LiHP2O6 (R32)

LiHP2O6 was modelled from LiHN2O6 (R32; itself made from LiNbO3 by substitution) by replacing N by P.

Method
Structure relaxed by PBE+D3(BJ) in the program VASP. Also run on that structure: r2SCAN (VASP).

Computing times, on virtual CPUs of a shared server
Method | k-points | One run
PBE+D3(BJ) (VASP) | 9×9×9 | 2.3 min on 1 CPU
r2SCAN (VASP) | 9×9×9 | 5.1 min on 2 CPUs
One run is the wall time to compute the 10-atom cell from scratch, at fixed geometry with those k-points, plus any analysis of its bands, orbitals and charges, which differs between methods.

The cell's proportions changed by 30% as it relaxed. A machine-learned potential finds that this structure, once disturbed, distorts and gains at least 131 meV per atom. The formation energy's elemental references include orthorhombic P.

Structure
data_LiHP2O6
_symmetry_space_group_name_H-M 'R32'
_symmetry_Int_Tables_number 155
_cell_length_a 4.451
_cell_length_b 4.451
_cell_length_c 11.839
_cell_angle_alpha 90
_cell_angle_beta 90
_cell_angle_gamma 120
loop_
_atom_site_label
_atom_site_fract_x
_atom_site_fract_y
_atom_site_fract_z
H1 0 0 0.5
Li1 0 0 0
P1 0 0 0.2529
O1 0 0.3557 0.5
O2 0 0.612 0

Li has 3 O at 1.73 Å; P has 6 O at 1.68 to 1.76 Å; H has 3 O at 1.58 Å.

Properties
Band gap (eV): PBE+D3(BJ) gives 3.18, r2SCAN gives 3.77
Formation energy (eV/atom): PBE+D3(BJ) gives −1.559
Volume per atom (Å³): PBE+D3(BJ) gives 6.77
Harmonic-mean electron mass (m_e): PBE+D3(BJ) gives 0.387

In PBE+D3(BJ) the gap is indirect; the valence edge is mainly O p; the conduction edge is mainly P s and O s.